Relaxed structures: ZrTaSeTe3

One point defect at a time was put into ZrTaSeTe3: Te-on-Se antisite; Te vacancy (site 2 of 3); Te-on-Ta antisite. The perfect cell has 24 atoms. Its lattice was held, and the atoms relaxed.

ZrTaSeTe3 (P3m1), relaxed in rVV10:
{"group": "P3m1", "cell": {"a": 3.831, "c": 13.368}, "sites": [["Se", "1b", "1/3", "2/3", 0.3691], ["Ta", "1c", "2/3", "1/3", 0.0051], ["Te", "1a", 0, 0, 0.1395], ["Te", "1a", 0, 0, 0.6296], ["Te", "1b", "1/3", "2/3", 0.8712], ["Zr", "1c", "2/3", "1/3", 0.4856]]}

ZrTaSeTe3 (P3m1), relaxed in r2SCAN+D3(BJ)-ATM:
{"group": "P3m1", "cell": {"a": 3.792, "c": 13.403}, "sites": [["Se", "1b", "1/3", "2/3", 0.3717], ["Ta", "1c", "2/3", "1/3", 0.0051], ["Te", "1a", 0, 0, 0.1364], ["Te", "1a", 0, 0, 0.627], ["Te", "1b", "1/3", "2/3", 0.8742], ["Zr", "1c", "2/3", "1/3", 0.4857]]}

A neutral Te-on-Se antisite in ZrTaSeTe3 (P3m1), 24-atom cell, relaxed in r2SCAN+D3(BJ):
{"group": "P3m1", "cell": {"a": 7.571, "c": 13.317}, "sites": [["Se", "3d", 0.5003, 0.0006, 0.3742], ["Ta", "1c", "2/3", "1/3", 0.0012], ["Ta", "3d", 0.1667, 0.3334, 0.0035], ["Te", "1a", 0, 0, 0.3545], ["Te", "1a", 0, 0, 0.8719], ["Te", "1b", "1/3", "2/3", 0.1361], ["Te", "1b", "1/3", "2/3", 0.6334], ["Te", "3d", 0.0009, 0.5005, 0.871], ["Te", "3d", 0.3327, 0.1663, 0.6308], ["Te", "3d", 0.3354, 0.1677, 0.1346], ["Zr", "1c", "2/3", "1/3", 0.4888], ["Zr", "3d", 0.1692, 0.3385, 0.4906]]}

A neutral Te-on-Se antisite in ZrTaSeTe3 (P3m1), 24-atom cell, relaxed in rVV10:
{"group": "P3m1", "cell": {"a": 7.663, "c": 13.368}, "sites": [["Se", "3d", 0.3329, 0.1664, 0.3723], ["Ta", "1a", 0, 0, 0.0009], ["Ta", "3d", 0.5002, 0.0003, 0.0036], ["Te", "1b", "1/3", "2/3", 0.3535], ["Te", "1b", "1/3", "2/3", 0.8702], ["Te", "1c", "2/3", "1/3", 0.1387], ["Te", "1c", "2/3", "1/3", 0.6352], ["Te", "3d", 0.1654, 0.3308, 0.1367], ["Te", "3d", 0.167, 0.3339, 0.6323], ["Te", "3d", 0.3344, 0.1672, 0.869], ["Zr", "1a", 0, 0, 0.4883], ["Zr", "3d", 0.5028, 0.0056, 0.4905]]}

A neutral Te-on-Se antisite in ZrTaSeTe3 (P3m1), 24-atom cell, relaxed in r2SCAN+D3(BJ)-ATM:
{"group": "P3m1", "cell": {"a": 7.585, "c": 13.403}, "sites": [["Se", "3d", 0.5003, 0.0006, 0.3751], ["Ta", "1c", "2/3", "1/3", 0.0013], ["Ta", "3d", 0.1667, 0.3333, 0.0035], ["Te", "1a", 0, 0, 0.3552], ["Te", "1a", 0, 0, 0.8728], ["Te", "1b", "1/3", "2/3", 0.1352], ["Te", "1b", "1/3", "2/3", 0.6324], ["Te", "3d", 0.0009, 0.5005, 0.872], ["Te", "3d", 0.3326, 0.1663, 0.6299], ["Te", "3d", 0.3353, 0.1676, 0.1338], ["Zr", "1c", "2/3", "1/3", 0.4888], ["Zr", "3d", 0.1692, 0.3384, 0.4905]]}

A neutral Te vacancy (site 2 of 3) in ZrTaSeTe3 (P3m1), 24-atom cell, relaxed in r2SCAN+D3(BJ):
{"group": "P3m1", "cell": {"a": 7.571, "c": 13.317}, "sites": [["Se", "1c", "2/3", "1/3", 0.3714], ["Se", "3d", 0.1669, 0.3337, 0.3712], ["Ta", "1b", "1/3", "2/3", 0.0039], ["Ta", "3d", 0.3338, 0.1669, 0.0054], ["Te", "1a", 0, 0, 0.1375], ["Te", "1c", "2/3", "1/3", 0.8735], ["Te", "3d", 0.001, 0.5005, 0.1372], ["Te", "3d", 0.1659, 0.3319, 0.8726], ["Te", "3d", 0.5015, 0.0031, 0.6281], ["Zr", "1b", "1/3", "2/3", 0.4873], ["Zr", "3d", 0.3324, 0.1662, 0.4844]]}

A neutral Te vacancy (site 2 of 3) in ZrTaSeTe3 (P3m1), 24-atom cell, relaxed in rVV10:
{"group": "P3m1", "cell": {"a": 7.663, "c": 13.368}, "sites": [["Se", "1c", "2/3", "1/3", 0.3697], ["Se", "3d", 0.1661, 0.3323, 0.3705], ["Ta", "1b", "1/3", "2/3", 0.0033], ["Ta", "3d", 0.3332, 0.1666, 0.0052], ["Te", "1a", 0, 0, 0.1395], ["Te", "1c", "2/3", "1/3", 0.8715], ["Te", "3d", 0.0011, 0.5006, 0.1389], ["Te", "3d", 0.1658, 0.3316, 0.8701], ["Te", "3d", 0.5014, 0.0028, 0.6302], ["Zr", "1b", "1/3", "2/3", 0.488], ["Zr", "3d", 0.3358, 0.1679, 0.4846]]}

A neutral Te vacancy (site 2 of 3) in ZrTaSeTe3 (P3m1), 24-atom cell, relaxed in r2SCAN+D3(BJ)-ATM:
{"group": "P3m1", "cell": {"a": 7.585, "c": 13.403}, "sites": [["Se", "1c", "2/3", "1/3", 0.3717], ["Se", "3d", 0.1669, 0.3337, 0.3721], ["Ta", "1b", "1/3", "2/3", 0.0042], ["Ta", "3d", 0.3337, 0.1668, 0.0055], ["Te", "1a", 0, 0, 0.1366], ["Te", "1c", "2/3", "1/3", 0.8746], ["Te", "3d", 0.0009, 0.5004, 0.1363], ["Te", "3d", 0.1661, 0.3321, 0.8738], ["Te", "3d", 0.5016, 0.0031, 0.6269], ["Zr", "1b", "1/3", "2/3", 0.4871], ["Zr", "3d", 0.333, 0.1665, 0.4841]]}

A neutral Te-on-Ta antisite in ZrTaSeTe3 (P3m1), 24-atom cell, relaxed in r2SCAN+D3(BJ):
{"group": "P3m1", "cell": {"a": 7.571, "c": 13.317}, "sites": [["Se", "1c", "2/3", "1/3", 0.3734], ["Se", "3d", 0.1666, 0.3332, 0.3726], ["Ta", "3d", 0.2934, 0.1467, 0.995], ["Te", "1a", 0, 0, 0.1445], ["Te", "1a", 0, 0, 0.6312], ["Te", "1b", "1/3", "2/3", 0.0316], ["Te", "1c", "2/3", "1/3", 0.8795], ["Te", "3d", 0.1682, 0.3363, 0.8642], ["Te", "3d", 0.5005, 0.001, 0.6293], ["Te", "3d", 0.5161, 0.0322, 0.1354], ["Zr", "1b", "1/3", "2/3", 0.4881], ["Zr", "3d", 0.3328, 0.1664, 0.4874]]}

A neutral Te-on-Ta antisite in ZrTaSeTe3 (P3m1), 24-atom cell, relaxed in rVV10:
{"group": "P3m1", "cell": {"a": 7.663, "c": 13.368}, "sites": [["Se", "1b", "1/3", "2/3", 0.3719], ["Se", "3d", 0.3328, 0.1664, 0.3708], ["Ta", "3d", 0.5241, 0.0482, 0.9943], ["Te", "1a", 0, 0, 0.0355], ["Te", "1b", "1/3", "2/3", 0.881], ["Te", "1c", "2/3", "1/3", 0.1496], ["Te", "1c", "2/3", "1/3", 0.6326], ["Te", "3d", 0.1676, 0.3351, 0.6306], ["Te", "3d", 0.1845, 0.369, 0.1372], ["Te", "3d", 0.3292, 0.1646, 0.8607], ["Zr", "1a", 0, 0, 0.4885], ["Zr", "3d", 0.5004, 0.0009, 0.4867]]}

A neutral Te-on-Ta antisite in ZrTaSeTe3 (P3m1), 24-atom cell, relaxed in r2SCAN+D3(BJ)-ATM:
{"group": "P3m1", "cell": {"a": 7.585, "c": 13.403}, "sites": [["Se", "1c", "2/3", "1/3", 0.3744], ["Se", "3d", 0.1666, 0.3332, 0.3737], ["Ta", "3d", 0.2923, 0.1461, 0.9948], ["Te", "1a", 0, 0, 0.1438], ["Te", "1a", 0, 0, 0.6303], ["Te", "1b", "1/3", "2/3", 0.0315], ["Te", "1c", "2/3", "1/3", 0.8808], ["Te", "3d", 0.1682, 0.3364, 0.8649], ["Te", "3d", 0.5005, 0.0009, 0.6285], ["Te", "3d", 0.5162, 0.0325, 0.1342], ["Zr", "1b", "1/3", "2/3", 0.4882], ["Zr", "3d", 0.3328, 0.1664, 0.4875]]}
